Relaxed structures: URuGa5

One point defect at a time was put into URuGa5: Ru-on-Ga antisite (11-fold site); Ru vacancy; U-on-Ru antisite. The perfect cell has 28 atoms. In each cell the atoms and the lattice relaxed.

A neutral Ru-on-Ga antisite (11-fold site) in URuGa5 (P4/mmm), 28-atom cell, spin-polarized, relaxed in PBEsol:
28
Lattice="0.0001 4.2848 6.7085 0.0001 -4.2848 6.7085 8.4923 0 0.0002" pbc="T T T"
Ga 2.123 0 1.984
Ga 6.369 0 2.045
Ru 0.003 0 3.368
Ru 4.244 0 3.368
Ga 4.34 -2.148 4.678
Ga 8.398 -2.148 4.678
Ga 2.123 0 4.687
Ga 6.369 0 4.705
Ga 4.34 2.148 4.678
Ga 8.398 2.148 4.678
Ga 2.123 -2.153 6.672
Ga 6.369 -2.146 6.66
U 0.022 0 6.71
U 4.225 0 6.71
Ga 6.369 2.146 6.66
Ga 2.123 2.153 6.672
Ga 0.021 -2.155 8.718
Ga 4.226 -2.155 8.718
Ga 0.021 2.155 8.718
Ga 4.226 2.155 8.718
Ga 2.123 0 8.752
Ga 6.37 0 8.758
Ru 4.274 0 10.054
Ru 8.465 0 10.055
Ga 2.123 0 11.4
Ru 6.369 0 11.605
U 4.282 0 13.404
U 8.457 0 13.405

A neutral Ru vacancy in URuGa5 (P4/mmm), 28-atom cell, spin-polarized, relaxed in PBEsol:
{"group": "Cmmm", "cell": {"a": 8.449, "b": 13.491, "c": 8.463}, "sites": [["Ga", "8m", 0.25, 0.25, 0.249], ["Ga", "8n", 0, 0.0965, 0.2597], ["Ga", "8n", 0, 0.4, 0.2493], ["Ga", "8p", 0.2498, 0.0999, 0], ["Ga", "8q", 0.2389, 0.0969, 0.5], ["Ru", "2a", 0, 0, 0], ["Ru", "2b", 0, 0.5, 0], ["Ru", "2c", 0, 0.5, 0.5], ["U", "4i", 0, 0.2501, 0], ["U", "4j", 0, 0.2517, 0.5]]}

A neutral U-on-Ru antisite in URuGa5 (P4/mmm), 28-atom cell, spin-polarized, relaxed in PBEsol (doubtful):
28
Lattice="0 4.3743 6.6976 0 -4.3743 6.6976 8.7832 0 0" pbc="T T T"
U 0 0 0.193
Ga 2.262 0 1.963
Ga 6.521 0 1.963
Ru 0 0 3.311
Ru 4.392 0 3.291
Ga 0 -2.203 4.676
Ga 2.197 0 4.659
Ga 6.587 0 4.659
Ga 0 2.203 4.676
Ga 4.392 -1.886 4.84
Ga 4.392 1.886 4.84
U 0 0 6.605
Ga 2.147 -2.176 6.693
Ga 6.637 -2.176 6.693
Ga 2.147 2.176 6.693
Ga 6.637 2.176 6.693
U 4.392 0 6.923
Ga 4.392 -2.351 8.556
Ga 2.09 0 8.647
Ga 6.693 0 8.647
Ga 4.392 2.351 8.556
Ga 0 -2.152 8.722
Ga 0 2.152 8.722
Ru 0 0 9.998
U 4.392 0 10.38
Ga 1.9 0 11.521
Ga 6.883 0 11.521
U 4.392 0 12.895
